Relaxed structures: La2Co3Cu3

Biaxial strain was applied to La2Co3Cu3 in the (001) plane. Positive strain is tensile. Indices refer to the conventional cell of the ordered crystal (Pmmm). On the tetragonal axes of the simpler crystal in which Co and Cu aren't told apart, (001) is of the type {001}. The atoms and the rest of the lattice relaxed, so that the only stress is the imposed one.

La2Co3Cu3 (Pmmm), -2.4% biaxial strain in the (001) plane, relaxed in LDA (Quantum ESPRESSO) (doubtful):
{"group": "Pmmm", "cell": {"a": 3.528, "b": 3.773, "c": 8.579}, "sites": [["Co", "1b", 0.5, 0, 0], ["Co", "2t", 0.5, 0.5, 0.2746], ["Cu", "1d", 0.5, 0, 0.5], ["Cu", "1e", 0, 0.5, 0], ["Cu", "1g", 0, 0.5, 0.5], ["La", "2q", 0, 0, 0.2386]]}

La2Co3Cu3 (Pmmm), -1.2% biaxial strain in the (001) plane, relaxed in LDA (Quantum ESPRESSO) (doubtful):
{"group": "Pmmm", "cell": {"a": 3.571, "b": 3.819, "c": 8.425}, "sites": [["Co", "1b", 0.5, 0, 0], ["Co", "2t", 0.5, 0.5, 0.2694], ["Cu", "1d", 0.5, 0, 0.5], ["Cu", "1e", 0, 0.5, 0], ["Cu", "1g", 0, 0.5, 0.5], ["La", "2q", 0, 0, 0.2384]]}

La2Co3Cu3 (Pmmm), +1.2% biaxial strain in the (001) plane, relaxed in LDA (Quantum ESPRESSO) (doubtful):
{"group": "Pmmm", "cell": {"a": 3.658, "b": 3.912, "c": 8.197}, "sites": [["Co", "1b", 0.5, 0, 0], ["Co", "2t", 0.5, 0.5, 0.2665], ["Cu", "1d", 0.5, 0, 0.5], ["Cu", "1e", 0, 0.5, 0], ["Cu", "1g", 0, 0.5, 0.5], ["La", "2q", 0, 0, 0.2382]]}

La2Co3Cu3 (Pmmm), +2.4% biaxial strain in the (001) plane, relaxed in LDA (Quantum ESPRESSO) (doubtful):
{"group": "Pmmm", "cell": {"a": 3.701, "b": 3.958, "c": 8.08}, "sites": [["Co", "1b", 0.5, 0, 0], ["Co", "2t", 0.5, 0.5, 0.2642], ["Cu", "1d", 0.5, 0, 0.5], ["Cu", "1e", 0, 0.5, 0], ["Cu", "1g", 0, 0.5, 0.5], ["La", "2q", 0, 0, 0.2381]]}

La2Co3Cu3 (Pmmm), +2.4% biaxial strain in the (001) plane, other dimensions held, relaxed in LDA (Quantum ESPRESSO) (doubtful):
{"group": "Pmmm", "cell": {"a": 3.701, "b": 3.958, "c": 8.306}, "sites": [["Co", "1b", 0.5, 0, 0], ["Co", "2t", 0.5, 0.5, 0.2709], ["Cu", "1d", 0.5, 0, 0.5], ["Cu", "1e", 0, 0.5, 0], ["Cu", "1g", 0, 0.5, 0.5], ["La", "2q", 0, 0, 0.2383]]}
